Relaxed structures from a DFT study of interstitial W in Si2ON2 (Cmc21)

They can include metastable forms and reference structures, such as a clean host or a free molecule. Learned potentials proposed many of the starting structures, and made any amorphous part.

A periodic cell (N32O16Si32W, charge +4, atomic moments summing to 1.9 μB), relaxed in r2SCAN:
81
Lattice="8.8846 -5.5009 0 -8.8846 -5.5009 0 0 -5.5009 -9.712" pbc="T T T"
O 0.003 -15.158 -9.682
O -4.436 -12.612 -9.404
O 4.441 -12.609 -9.404
O 0.002 -9.802 -9.427
W 0.004 -13.157 -9.171
N -1.765 -11.761 -9.028
N 1.77 -11.76 -9.028
N -6.937 -11.661 -8.96
N 6.943 -11.661 -8.96
N -2.507 -8.946 -8.976
N 2.511 -8.945 -8.975
N -2.201 -14.299 -8.919
N 2.206 -14.298 -8.919
O 0.002 -12.314 -7.304
Si -2.906 -9.054 -7.306
Si 2.91 -9.054 -7.305
Si -1.563 -6.338 -7.269
Si 1.568 -6.338 -7.269
Si -1.673 -11.802 -7.24
Si 1.677 -11.801 -7.24
O -4.494 -9.42 -7.208
O 4.498 -9.421 -7.208
Si -6.072 -9.08 -7.248
Si 6.076 -9.081 -7.248
O 0.003 -6.7 -7.08
N -2.518 -13.057 -6.509
N 2.522 -13.056 -6.509
N -6.989 -10.315 -6.517
N -1.954 -10.303 -6.548
N 1.958 -10.303 -6.547
N 6.994 -10.316 -6.517
N -2.531 -7.56 -6.542
N 2.537 -7.559 -6.542
Si -2.857 -7.412 -4.854
Si 2.863 -7.412 -4.854
Si -1.572 -10.162 -4.849
Si 1.577 -10.162 -4.848
Si -5.978 -7.413 -4.818
Si 5.983 -7.414 -4.818
Si -1.545 -4.664 -4.83
Si 1.55 -4.663 -4.83
O 0.002 -9.828 -4.659
O -4.417 -7.049 -4.578
O 4.423 -7.049 -4.577
O 0.003 -4.277 -4.555
N -1.917 -11.69 -4.12
N 1.922 -11.69 -4.12
N -6.35 -8.945 -4.113
N -2.529 -8.942 -4.121
N 2.533 -8.941 -4.12
N 6.355 -8.946 -4.113
N -1.851 -6.213 -4.096
N 1.857 -6.213 -4.096
Si -2.923 -9.103 -2.468
Si 2.927 -9.103 -2.468
Si -1.56 -6.357 -2.421
Si 1.565 -6.356 -2.421
Si -7.312 -6.341 -2.448
Si 7.316 -6.342 -2.448
Si -2.857 -3.588 -2.44
Si 2.861 -3.587 -2.44
O 0.002 -12.088 -2.132
O -4.469 -9.419 -2.131
O 4.473 -9.42 -2.131
O 0.002 -6.801 -1.883
N -2.007 -10.336 -1.696
N 2.011 -10.336 -1.696
N -6.393 -7.579 -1.679
N -2.52 -7.591 -1.69
N 2.525 -7.59 -1.69
N 6.397 -7.579 -1.679
N -1.9 -4.831 -1.694
N 1.905 -4.831 -1.693
Si -2.914 -7.413 -0.055
Si 2.919 -7.412 -0.055
Si -7.26 -4.717 -0.068
Si 7.265 -4.717 -0.069
Si -1.542 -4.604 -0.046
Si 1.546 -4.603 -0.046
Si -2.859 -1.928 -0.019
Si 2.864 -1.928 -0.018

A periodic cell (N32O16Si32W, charge +2, atomic moments summing to 1.8 μB), relaxed in r2SCAN:
81
Lattice="8.8846 -5.5009 0 -8.8846 -5.5009 0 0 -5.5009 -9.712" pbc="T T T"
O -0.017 -15.328 -9.633
O -0.017 -9.779 -9.454
O -4.417 -12.654 -9.422
O 4.384 -12.655 -9.421
N -6.917 -11.688 -8.953
N -1.819 -11.741 -8.979
N 1.787 -11.74 -8.979
N 6.884 -11.689 -8.953
N -2.54 -8.963 -8.965
N 2.506 -8.961 -8.964
N -2.263 -14.358 -8.907
N 2.225 -14.354 -8.906
W -0.011 -13.265 -8.878
Si -6.105 -9.073 -7.253
Si -2.944 -9.066 -7.294
Si 2.909 -9.065 -7.293
Si 6.07 -9.073 -7.253
Si -1.593 -6.347 -7.275
Si 1.557 -6.346 -7.275
Si -1.655 -11.789 -7.229
Si 1.622 -11.789 -7.229
O -4.528 -9.406 -7.16
O 4.492 -9.405 -7.156
O -0.017 -12.006 -7.075
O -0.018 -6.703 -7.098
N -2.509 -13.061 -6.498
N 2.477 -13.059 -6.497
N -7.01 -10.322 -6.52
N -2.045 -10.303 -6.512
N 2.01 -10.303 -6.512
N 6.974 -10.323 -6.52
N -2.558 -7.564 -6.537
N 2.522 -7.563 -6.537
Si -2.896 -7.415 -4.853
Si 2.863 -7.414 -4.854
Si -1.599 -10.161 -4.849
Si 1.565 -10.159 -4.849
Si -6.025 -7.417 -4.821
Si 5.992 -7.418 -4.822
Si -1.574 -4.674 -4.838
Si 1.54 -4.673 -4.837
O -0.017 -9.832 -4.677
O -4.46 -7.077 -4.577
O 4.427 -7.077 -4.579
O -0.017 -4.322 -4.555
N -1.938 -11.685 -4.101
N 1.905 -11.684 -4.101
N -6.395 -8.94 -4.101
N -2.533 -8.931 -4.106
N 2.499 -8.929 -4.105
N 6.361 -8.941 -4.101
N -1.94 -6.193 -4.108
N 1.908 -6.192 -4.108
Si -2.923 -9.086 -2.45
Si 2.889 -9.085 -2.449
Si -7.327 -6.34 -2.431
Si -1.582 -6.345 -2.442
Si 1.548 -6.343 -2.443
Si 7.293 -6.341 -2.43
Si -2.877 -3.593 -2.43
Si 2.843 -3.592 -2.43
O -4.479 -9.419 -2.155
O 4.444 -9.418 -2.155
O -0.017 -12.111 -2.133
O -0.017 -6.698 -2.149
N -2.022 -10.337 -1.685
N 1.987 -10.336 -1.685
N -6.4 -7.58 -1.67
N -2.532 -7.578 -1.694
N 2.498 -7.576 -1.694
N 6.367 -7.581 -1.67
N -1.944 -4.835 -1.677
N 1.909 -4.833 -1.677
Si -2.86 -7.429 -0.033
Si 2.828 -7.427 -0.034
Si -7.29 -4.738 -0.049
Si 7.255 -4.738 -0.049
Si -1.565 -4.64 -0.022
Si 1.532 -4.638 -0.022
Si -2.915 -1.949 -0.007
Si 2.882 -1.947 -0.007

A periodic cell (N32O16Si32W, atomic moments summing to 1.7 μB), relaxed in r2SCAN:
81
Lattice="8.8846 -5.5009 0 -8.8846 -5.5009 0 0 -5.5009 -9.712" pbc="T T T"
O 0.026 -15.346 -9.459
O -4.45 -12.622 -9.484
O 4.438 -12.596 -9.483
O 0.009 -9.887 -9.49
N 2.549 -14.489 -9.019
N -2.48 -14.412 -9.003
N -6.959 -11.749 -9.02
N -1.979 -11.664 -8.978
N 1.933 -11.747 -8.967
N 6.944 -11.663 -9.006
N 2.516 -8.988 -8.97
N -2.481 -8.906 -8.979
Si 1.556 -11.856 -7.317
Si -1.646 -11.797 -7.318
Si -5.993 -9.175 -7.348
Si 2.899 -9.13 -7.302
Si 6.028 -9.091 -7.329
Si -2.855 -9.032 -7.312
Si 1.57 -6.41 -7.345
Si -1.544 -6.321 -7.335
O -0.051 -12.243 -7.058
O 4.474 -9.482 -7.057
O 0.003 -6.767 -7.118
O -4.429 -9.372 -7.039
N -2.502 -13.075 -6.55
N -6.995 -10.376 -6.65
N -1.941 -10.29 -6.559
N 7.101 -10.253 -6.616
N 2.518 -7.615 -6.567
N -2.508 -7.518 -6.574
W 0.17 -14.526 -6.508
N 2.274 -13.237 -6.517
N 1.959 -10.385 -6.548
Si 1.576 -10.212 -4.867
Si -1.584 -10.15 -4.876
Si -2.861 -7.355 -4.895
Si 2.833 -7.414 -4.878
Si 5.991 -7.427 -4.861
Si -6.043 -7.507 -4.85
O -4.473 -7.103 -4.756
O 0.002 -9.877 -4.658
Si 1.288 -4.586 -4.654
Si -1.277 -4.536 -4.738
O 4.416 -7.097 -4.64
N -1.909 -6.136 -4.158
N -1.969 -11.661 -4.134
N 1.931 -11.736 -4.126
N -6.342 -8.995 -4.074
N 2.494 -8.959 -4.139
N -2.495 -8.89 -4.143
N 6.398 -8.911 -4.116
N 1.861 -6.209 -4.141
O -0.018 -4.499 -3.565
Si 2.864 -9.108 -2.467
Si -2.844 -9.049 -2.463
Si -7.317 -6.388 -2.45
Si 1.529 -6.362 -2.454
Si -1.535 -6.291 -2.475
Si 7.31 -6.325 -2.463
Si -2.876 -3.576 -2.455
Si 2.909 -3.643 -2.419
O -0.01 -12.189 -2.214
O -4.398 -9.42 -2.166
O 4.436 -9.411 -2.218
O -0.013 -6.746 -2.085
N 1.945 -10.366 -1.718
N -1.893 -10.291 -1.723
N -6.389 -7.627 -1.693
N 2.487 -7.608 -1.712
N -2.512 -7.533 -1.724
N 6.363 -7.55 -1.706
N 2.014 -4.896 -1.657
N -1.985 -4.818 -1.673
Si 2.879 -7.46 -0.053
Si -2.876 -7.408 -0.057
Si -7.292 -4.723 -0.048
Si -1.578 -4.661 -0.032
Si 1.583 -4.721 -0.02
Si 7.328 -4.657 -0.046
Si 2.872 -1.976 -0.032
Si -2.87 -1.903 -0.037

A periodic cell (N32O16Si32W, charge -2), relaxed in r2SCAN:
81
Lattice="8.8846 -5.5009 0 -8.8846 -5.5009 0 0 -5.5009 -9.712" pbc="T T T"
O 0.005 -15.193 -9.54
O -4.485 -12.589 -9.485
O 4.488 -12.585 -9.486
O 0.002 -9.944 -9.489
N -2.548 -14.437 -9.006
N 2.56 -14.446 -9.009
N -7.035 -11.68 -9.019
N -1.991 -11.692 -8.958
N 1.989 -11.7 -8.958
N 7.037 -11.672 -9.015
N -2.454 -8.914 -8.962
N 2.46 -8.923 -8.964
O 0.001 -7.384 -7.373
Si 1.589 -11.853 -7.303
Si -1.593 -11.845 -7.303
Si -5.952 -9.147 -7.329
Si 5.958 -9.139 -7.327
Si -2.794 -9.024 -7.282
Si 2.801 -9.032 -7.284
Si -1.309 -6.337 -7.318
Si 1.32 -6.348 -7.321
O -0.003 -12.218 -7.096
O -4.374 -9.365 -7.06
O 4.381 -9.373 -7.062
W 0.008 -4.093 -6.67
N -6.845 -10.392 -6.605
N 6.857 -10.377 -6.594
N -2.441 -7.519 -6.56
N 2.446 -7.529 -6.559
N 2.431 -13.155 -6.546
N -2.447 -13.139 -6.548
N -1.919 -10.331 -6.547
N 1.925 -10.34 -6.548
Si -1.579 -10.166 -4.867
Si 1.583 -10.174 -4.869
Si -6.025 -7.483 -4.865
Si 6.021 -7.473 -4.864
Si -2.834 -7.357 -4.907
Si 2.834 -7.361 -4.905
O -4.444 -7.119 -4.693
O 4.441 -7.111 -4.683
Si -1.243 -4.582 -4.734
Si 1.237 -4.589 -4.726
O 0.003 -9.879 -4.609
N -1.966 -11.682 -4.129
N 1.966 -11.69 -4.13
N -6.41 -8.952 -4.09
N -2.489 -8.903 -4.137
N 2.495 -8.911 -4.14
N 6.41 -8.942 -4.092
N -1.904 -6.158 -4.119
N 1.897 -6.167 -4.118
O -0.003 -4.506 -3.524
Si -2.863 -9.05 -2.466
Si 2.867 -9.054 -2.469
Si -7.303 -6.333 -2.458
Si -1.533 -6.299 -2.455
Si 1.533 -6.308 -2.453
Si 7.306 -6.327 -2.458
Si -2.863 -3.582 -2.443
Si 2.867 -3.589 -2.442
O 0.001 -12.128 -2.231
O -4.431 -9.385 -2.207
O 4.435 -9.382 -2.207
O -0.001 -6.741 -2.063
N -1.939 -10.304 -1.714
N 1.946 -10.31 -1.718
N -6.398 -7.575 -1.685
N 2.511 -7.552 -1.703
N 6.4 -7.567 -1.685
N -2.51 -7.546 -1.704
N -2.011 -4.841 -1.642
N 2.015 -4.849 -1.643
Si -2.912 -7.417 -0.04
Si 2.916 -7.423 -0.04
Si -7.311 -4.66 -0.04
Si -1.586 -4.687 -0.006
Si 1.589 -4.694 -0.007
Si 7.318 -4.654 -0.036
Si -2.807 -1.897 -0.005
Si 2.811 -1.905 -0.006

A periodic cell (N32O16Si32W, charge -2, atomic moments summing to 1.7 μB), relaxed in r2SCAN:
81
Lattice="8.8846 -5.5009 0 -8.8846 -5.5009 0 0 -5.5009 -9.712" pbc="T T T"
O 0.01 -15.218 -9.463
O -4.479 -12.59 -9.495
O 4.483 -12.577 -9.501
O 0 -9.931 -9.509
N -2.544 -14.433 -8.975
N 2.567 -14.438 -8.992
N -7.004 -11.681 -9.006
N -1.977 -11.687 -8.958
N 1.974 -11.696 -8.965
N 7.009 -11.672 -8.99
N -2.458 -8.915 -8.964
N 2.464 -8.924 -8.971
O 0.012 -7.504 -7.472
Si -1.587 -11.841 -7.296
Si 1.584 -11.848 -7.303
Si -5.941 -9.102 -7.3
Si 5.948 -9.092 -7.287
Si -2.781 -9.021 -7.281
Si 2.791 -9.033 -7.288
Si -1.255 -6.396 -7.316
Si 1.288 -6.406 -7.325
O -0.002 -12.258 -7.091
O 4.367 -9.368 -7.051
O -4.358 -9.354 -7.045
W 0.006 -4.282 -6.848
N 2.523 -13.076 -6.557
N -6.838 -10.353 -6.573
N 1.893 -10.324 -6.552
N -2.534 -13.061 -6.548
N -1.888 -10.315 -6.546
N 6.845 -10.329 -6.53
N -2.421 -7.521 -6.536
N 2.441 -7.531 -6.544
Si -1.57 -10.165 -4.863
Si 1.577 -10.169 -4.869
Si -6.015 -7.461 -4.871
Si -2.833 -7.373 -4.889
Si 2.831 -7.368 -4.892
Si 6.007 -7.448 -4.86
Si -1.274 -4.638 -4.776
Si 1.237 -4.627 -4.778
O 0.004 -9.879 -4.581
O -4.434 -7.139 -4.635
O 4.428 -7.119 -4.621
N -1.972 -11.67 -4.117
N 1.975 -11.677 -4.125
N -6.464 -8.934 -4.121
N -2.477 -8.911 -4.127
N 2.485 -8.912 -4.135
N 6.453 -8.925 -4.115
N -1.915 -6.17 -4.105
N 1.892 -6.171 -4.118
O -0.015 -4.485 -3.617
Si -2.871 -9.053 -2.461
Si 2.874 -9.051 -2.468
Si -7.3 -6.32 -2.454
Si 1.536 -6.312 -2.452
Si -2.842 -3.575 -2.461
Si 2.844 -3.583 -2.47
Si -1.543 -6.308 -2.443
Si 7.307 -6.316 -2.447
O -4.448 -9.38 -2.251
O 0.003 -12.111 -2.226
O 4.45 -9.371 -2.246
O -0.003 -6.721 -2.076
N -1.946 -10.298 -1.691
N 1.954 -10.302 -1.703
N -6.402 -7.572 -1.695
N -2.508 -7.555 -1.689
N 2.507 -7.554 -1.698
N 6.411 -7.567 -1.686
N -2.005 -4.838 -1.651
N 1.999 -4.841 -1.659
Si -2.904 -7.416 -0.024
Si 2.911 -7.416 -0.034
Si -7.288 -4.663 -0.02
Si -1.586 -4.682 -0.009
Si 1.585 -4.688 -0.015
Si 7.303 -4.66 -0.008
Si -2.814 -1.899 -0.003
Si 2.82 -1.91 -0.012

A periodic cell (N32O16Si32W, charge -4), relaxed in r2SCAN:
81
Lattice="8.8846 -5.5009 0 -8.8846 -5.5009 0 0 -5.5009 -9.712" pbc="T T T"
Si -7.306 -10.142 -9.688
Si 7.29 -10.141 -9.687
O -0.008 -15.19 -9.482
O -4.489 -12.568 -9.518
O 4.475 -12.569 -9.518
O -0.007 -9.953 -9.516
N -2.58 -14.408 -8.993
N 2.563 -14.407 -8.993
N -6.996 -11.655 -9.001
N -1.996 -11.669 -8.963
N 1.982 -11.669 -8.962
N 6.981 -11.656 -9.001
N -2.437 -8.888 -8.982
N 2.423 -8.888 -8.982
O -0.006 -7.499 -7.585
Si -1.598 -11.835 -7.301
Si 1.582 -11.835 -7.3
Si -5.929 -9.088 -7.29
Si 5.914 -9.087 -7.29
Si -2.736 -8.98 -7.292
Si 2.722 -8.98 -7.293
Si -1.25 -6.341 -7.282
Si 1.237 -6.34 -7.282
O -0.008 -12.225 -7.115
O -4.314 -9.236 -7.119
O 4.299 -9.239 -7.117
W -0.008 -4.373 -6.804
N -2.549 -13.036 -6.557
N 2.531 -13.037 -6.557
N -1.888 -10.305 -6.552
N 1.873 -10.304 -6.553
N -6.61 -10.368 -6.518
N 6.597 -10.365 -6.516
N -2.377 -7.52 -6.516
N 2.365 -7.52 -6.517
Si -1.586 -10.146 -4.867
Si 1.571 -10.147 -4.868
Si -6.033 -7.456 -4.87
Si 6.017 -7.455 -4.869
Si -2.846 -7.352 -4.898
Si 2.832 -7.352 -4.898
Si -1.274 -4.663 -4.865
Si 1.258 -4.663 -4.865
O -0.007 -9.858 -4.578
O -4.45 -7.123 -4.643
O 4.435 -7.121 -4.64
N -1.979 -11.654 -4.12
N 1.965 -11.655 -4.119
N -6.48 -8.914 -4.112
N -2.5 -8.9 -4.124
N 2.485 -8.901 -4.125
N 6.464 -8.914 -4.112
N -1.954 -6.159 -4.095
N 1.938 -6.161 -4.096
O -0.006 -4.56 -3.632
Si -2.878 -9.027 -2.454
Si 2.862 -9.027 -2.454
Si -1.536 -6.271 -2.463
Si 1.52 -6.271 -2.464
Si -2.842 -3.555 -2.48
Si 2.826 -3.555 -2.481
Si -7.306 -6.287 -2.445
Si 7.29 -6.286 -2.445
O -0.008 -12.073 -2.231
O -4.46 -9.345 -2.233
O 4.444 -9.345 -2.234
O -0.008 -6.72 -2.059
N -1.96 -10.273 -1.681
N 1.943 -10.274 -1.682
N -6.412 -7.546 -1.696
N -2.507 -7.523 -1.699
N 2.492 -7.523 -1.698
N 6.396 -7.545 -1.696
N -2.016 -4.817 -1.651
N 2.002 -4.817 -1.652
Si -2.915 -7.403 -0.035
Si 2.9 -7.403 -0.035
Si -1.595 -4.669 -0.016
Si 1.582 -4.669 -0.016
Si -2.815 -1.874 -0.01
Si 2.8 -1.874 -0.01

A periodic cell (N32O16Si32W, charge -3, atomic moments summing to 0.9 μB), relaxed in r2SCAN:
81
Lattice="8.8846 -5.5009 0 -8.8846 -5.5009 0 0 -5.5009 -9.712" pbc="T T T"
O -0.007 -15.187 -9.515
O -4.493 -12.567 -9.502
O 4.479 -12.568 -9.503
O -0.007 -9.93 -9.513
N -2.567 -14.419 -8.994
N 2.552 -14.419 -8.994
N -7.02 -11.65 -9.015
N -1.989 -11.674 -8.962
N 1.976 -11.674 -8.962
N 7.005 -11.65 -9.015
N -2.454 -8.897 -8.974
N 2.441 -8.897 -8.973
O -0.008 -7.464 -7.524
Si -1.597 -11.839 -7.301
Si 1.583 -11.839 -7.301
Si -5.941 -9.108 -7.3
Si 5.926 -9.107 -7.3
Si -2.771 -9 -7.288
Si 2.756 -8.999 -7.288
Si -1.272 -6.338 -7.315
Si 1.256 -6.338 -7.315
O -0.007 -12.241 -7.099
O -4.346 -9.314 -7.074
O 4.332 -9.31 -7.071
W -0.007 -4.25 -6.772
N -2.536 -13.065 -6.558
N 2.521 -13.065 -6.558
N -6.748 -10.374 -6.563
N 6.732 -10.374 -6.563
N -1.897 -10.311 -6.553
N 1.884 -10.312 -6.553
N -2.405 -7.522 -6.535
N 2.388 -7.522 -6.535
Si -1.583 -10.151 -4.871
Si 1.57 -10.151 -4.871
Si -6.01 -7.447 -4.871
Si 5.995 -7.446 -4.872
Si -2.828 -7.342 -4.9
Si 2.813 -7.341 -4.9
Si -1.259 -4.598 -4.791
Si 1.243 -4.598 -4.79
O 4.417 -7.099 -4.652
O -0.006 -9.868 -4.586
O -4.431 -7.104 -4.65
N -1.987 -11.658 -4.129
N 1.973 -11.658 -4.128
N -6.438 -8.91 -4.107
N -2.49 -8.894 -4.134
N 2.477 -8.894 -4.134
N 6.421 -8.91 -4.107
N -1.916 -6.148 -4.102
N 1.9 -6.15 -4.102
O -0.008 -4.461 -3.574
Si -2.875 -9.028 -2.467
Si 2.86 -9.028 -2.466
Si -7.309 -6.302 -2.459
Si -1.541 -6.28 -2.451
Si 1.525 -6.281 -2.451
Si 7.294 -6.301 -2.459
Si -2.858 -3.559 -2.463
Si 2.842 -3.559 -2.463
O -0.008 -12.096 -2.244
O -4.45 -9.351 -2.228
O 4.434 -9.351 -2.226
O -0.008 -6.708 -2.053
N -1.954 -10.281 -1.712
N 1.938 -10.282 -1.712
N -6.414 -7.549 -1.691
N -2.514 -7.532 -1.694
N 2.498 -7.532 -1.694
N 6.399 -7.549 -1.691
N -2.017 -4.818 -1.651
N 2.002 -4.819 -1.651
Si -2.919 -7.402 -0.031
Si 2.904 -7.403 -0.031
Si -1.594 -4.669 -0.013
Si 1.58 -4.669 -0.013
Si -7.31 -4.639 -0.022
Si 7.295 -4.639 -0.022
Si -2.814 -1.879 -0.007
Si 2.8 -1.879 -0.007

A periodic cell (N32O16Si32W, charge -1, atomic moments summing to 0.9 μB), relaxed in r2SCAN:
81
Lattice="8.8846 -5.5009 0 -8.8846 -5.5009 0 0 -5.5009 -9.712" pbc="T T T"
O 0.027 -15.348 -9.509
O -4.454 -12.623 -9.502
O 4.429 -12.601 -9.485
O 0.013 -9.897 -9.494
N 2.546 -14.495 -9.021
N -2.482 -14.398 -9.019
N -6.964 -11.761 -9.021
N 1.922 -11.758 -8.956
N -1.988 -11.656 -8.979
N 6.939 -11.655 -9.012
N 2.515 -8.996 -8.963
N -2.47 -8.894 -8.977
Si 1.543 -11.885 -7.302
Si -1.662 -11.8 -7.314
Si -5.997 -9.193 -7.345
Si 2.897 -9.143 -7.295
Si 6.038 -9.088 -7.336
Si -2.844 -9.014 -7.308
Si 1.57 -6.41 -7.334
Si -1.533 -6.292 -7.333
O 0.003 -6.791 -7.151
O -0.071 -12.25 -7.064
O 4.475 -9.486 -7.079
O -4.417 -9.351 -7.061
N -2.563 -13.052 -6.563
N -6.933 -10.413 -6.639
N -1.932 -10.28 -6.563
N 7.101 -10.236 -6.642
N 2.506 -7.636 -6.559
N -2.499 -7.5 -6.575
N 2.276 -13.253 -6.512
N 1.95 -10.399 -6.548
W -8.683 -9.074 -6.476
Si 1.579 -10.227 -4.865
Si -1.589 -10.145 -4.877
Si 2.817 -7.41 -4.872
Si 5.982 -7.44 -4.861
Si -2.848 -7.323 -4.894
Si -6.046 -7.537 -4.846
O -4.472 -7.111 -4.752
O 0.003 -9.892 -4.652
Si -1.183 -4.469 -4.75
O 4.403 -7.106 -4.626
Si 1.236 -4.577 -4.647
N -1.887 -6.104 -4.175
N -1.99 -11.653 -4.14
N 1.936 -11.749 -4.123
N -6.32 -9.026 -4.066
N 2.49 -8.967 -4.139
N -2.485 -8.872 -4.148
N 6.39 -8.918 -4.114
N 1.844 -6.213 -4.135
O -0.006 -4.495 -3.467
Si 2.858 -9.112 -2.466
Si -2.833 -9.028 -2.468
Si -7.32 -6.399 -2.451
Si 1.523 -6.356 -2.456
Si -1.52 -6.253 -2.5
Si 7.296 -6.32 -2.472
Si -2.881 -3.569 -2.464
Si 2.918 -3.65 -2.419
O -0.02 -12.176 -2.225
O -4.382 -9.402 -2.15
O 4.43 -9.406 -2.206
O -0.015 -6.74 -2.061
N 1.954 -10.38 -1.717
N -1.898 -10.285 -1.731
N -6.403 -7.64 -1.687
N 2.473 -7.613 -1.709
N -2.501 -7.506 -1.742
N 6.354 -7.542 -1.705
N -2.005 -4.81 -1.662
N 2.049 -4.914 -1.639
Si 2.868 -7.468 -0.051
Si -2.875 -7.399 -0.075
Si 7.325 -4.65 -0.052
Si -7.291 -4.735 -0.045
Si -1.579 -4.656 -0.03
Si 1.589 -4.732 -0.015
Si 2.865 -1.985 -0.03
Si -2.873 -1.895 -0.036

A periodic cell (N32O16Si32W, charge +1, atomic moments summing to 0.9 μB), relaxed in r2SCAN:
81
Lattice="8.8846 -5.5009 0 -8.8846 -5.5009 0 0 -5.5009 -9.712" pbc="T T T"
Si -2.775 -12.922 -9.702
Si 2.76 -12.921 -9.701
O -0.007 -9.784 -9.498
O -4.364 -12.734 -9.444
O 4.35 -12.735 -9.442
N -6.878 -11.729 -8.994
N 6.863 -11.729 -8.994
N -2.532 -8.953 -8.962
N 2.518 -8.952 -8.962
N -2.261 -14.405 -8.867
N 2.244 -14.404 -8.866
N -1.896 -11.667 -8.945
N 1.883 -11.666 -8.945
W -0.005 -14.969 -7.701
Si -1.449 -6.316 -7.359
Si 1.431 -6.314 -7.36
Si -1.582 -11.779 -7.258
Si 1.568 -11.778 -7.257
Si -2.886 -9.032 -7.283
Si 2.87 -9.03 -7.282
Si -6.028 -9.033 -7.245
Si 6.014 -9.033 -7.246
O -4.477 -9.424 -7.064
O 4.462 -9.421 -7.062
O -0.007 -12.146 -6.959
O -0.008 -7.028 -6.961
N -2.548 -7.492 -6.564
N 2.531 -7.49 -6.565
N -2.535 -13.019 -6.515
N 2.522 -13.018 -6.515
N -1.952 -10.271 -6.521
N 1.937 -10.27 -6.521
N -7.112 -10.237 -6.536
N 7.098 -10.238 -6.537
Si -2.864 -7.391 -4.885
Si 2.849 -7.39 -4.886
Si -1.576 -10.148 -4.848
Si 1.561 -10.147 -4.848
Si -5.993 -7.382 -4.84
Si 5.978 -7.383 -4.84
Si -1.572 -4.637 -4.798
Si 1.557 -4.636 -4.797
O -0.008 -9.844 -4.581
O -4.429 -7.06 -4.579
O 4.414 -7.061 -4.579
O -0.007 -4.243 -4.577
N -1.953 -11.668 -4.104
N 1.938 -11.667 -4.104
N -6.361 -8.914 -4.109
N -2.501 -8.9 -4.114
N 2.485 -8.899 -4.113
N 6.346 -8.915 -4.109
N -1.934 -6.158 -4.108
N 1.92 -6.157 -4.107
Si -2.879 -9.064 -2.448
Si 2.864 -9.064 -2.448
Si -7.309 -6.337 -2.434
Si -1.577 -6.32 -2.429
Si 1.562 -6.319 -2.428
Si 7.293 -6.339 -2.434
Si -2.893 -3.578 -2.431
Si 2.878 -3.577 -2.43
O -0.008 -12.131 -2.179
O -4.442 -9.39 -2.181
O 4.427 -9.391 -2.182
O -0.007 -6.625 -2.184
N -2.023 -10.343 -1.69
N 2.006 -10.342 -1.689
N -6.371 -7.574 -1.68
N -2.462 -7.582 -1.664
N 2.447 -7.58 -1.663
N 6.356 -7.575 -1.681
N -1.964 -4.816 -1.676
N 1.949 -4.815 -1.676
O -0.008 -9.868 -0.036
Si -7.274 -4.763 -0.039
Si 7.258 -4.764 -0.04
Si -1.571 -4.651 -0.005
Si 1.557 -4.65 -0.005
Si -2.949 -1.972 -0.015
Si 2.934 -1.971 -0.015

A periodic cell (N32O16Si32W, charge +3, atomic moments summing to 0.9 μB), relaxed in r2SCAN:
81
Lattice="8.8846 -5.5009 0 -8.8846 -5.5009 0 0 -5.5009 -9.712" pbc="T T T"
O -0.017 -15.254 -9.56
O -0.017 -9.768 -9.452
O -4.421 -12.638 -9.407
O 4.387 -12.637 -9.406
W -0.017 -13.291 -8.996
N -1.775 -11.753 -8.994
N 1.741 -11.753 -8.994
N -6.918 -11.678 -8.951
N 6.884 -11.678 -8.951
N -2.536 -8.959 -8.967
N 2.502 -8.958 -8.966
N -2.235 -14.321 -8.907
N 2.202 -14.32 -8.907
Si -2.931 -9.064 -7.295
Si 2.897 -9.064 -7.295
Si -1.591 -6.344 -7.268
Si 1.556 -6.343 -7.268
O -0.017 -12.216 -7.162
Si -1.664 -11.799 -7.228
Si 1.63 -11.799 -7.228
O -4.518 -9.417 -7.181
O 4.484 -9.416 -7.18
Si -6.094 -9.074 -7.244
Si 6.061 -9.074 -7.244
O -0.017 -6.7 -7.104
N -2.525 -13.057 -6.5
N 2.492 -13.057 -6.5
N -7.01 -10.317 -6.518
N -1.999 -10.305 -6.525
N 1.966 -10.305 -6.525
N 6.976 -10.317 -6.517
N -2.552 -7.565 -6.535
N 2.518 -7.565 -6.535
Si 2.854 -7.413 -4.85
Si -1.595 -10.162 -4.842
Si 1.561 -10.161 -4.841
Si -6.012 -7.415 -4.816
Si -2.888 -7.413 -4.85
Si 5.979 -7.415 -4.816
Si -1.57 -4.666 -4.831
Si 1.537 -4.666 -4.831
O -0.017 -9.834 -4.663
O -4.45 -7.066 -4.576
O 4.417 -7.066 -4.577
O -0.017 -4.303 -4.549
N -1.938 -11.686 -4.101
N 1.905 -11.686 -4.101
N -6.381 -8.941 -4.101
N -2.537 -8.935 -4.108
N 2.503 -8.935 -4.107
N 6.347 -8.942 -4.101
N -1.914 -6.198 -4.106
N 1.881 -6.198 -4.106
Si -2.923 -9.09 -2.452
Si 2.888 -9.09 -2.452
Si -7.33 -6.345 -2.43
Si -1.578 -6.345 -2.438
Si 1.544 -6.345 -2.438
Si 7.296 -6.345 -2.43
Si -2.886 -3.592 -2.43
Si 2.851 -3.592 -2.43
O -0.017 -12.118 -2.124
O -4.473 -9.425 -2.14
O 4.438 -9.425 -2.139
O -0.017 -6.733 -2.056
N -2.001 -10.33 -1.682
N 1.966 -10.33 -1.682
N -6.394 -7.577 -1.67
N -2.533 -7.578 -1.694
N 2.499 -7.577 -1.693
N 6.36 -7.578 -1.67
N -1.94 -4.833 -1.681
N 1.906 -4.833 -1.681
Si -2.879 -7.411 -0.044
Si 2.846 -7.411 -0.044
Si -7.273 -4.732 -0.043
Si 7.239 -4.733 -0.043
Si -1.56 -4.623 -0.033
Si 1.526 -4.622 -0.033
Si -2.912 -1.944 -0.007
Si 2.878 -1.944 -0.007
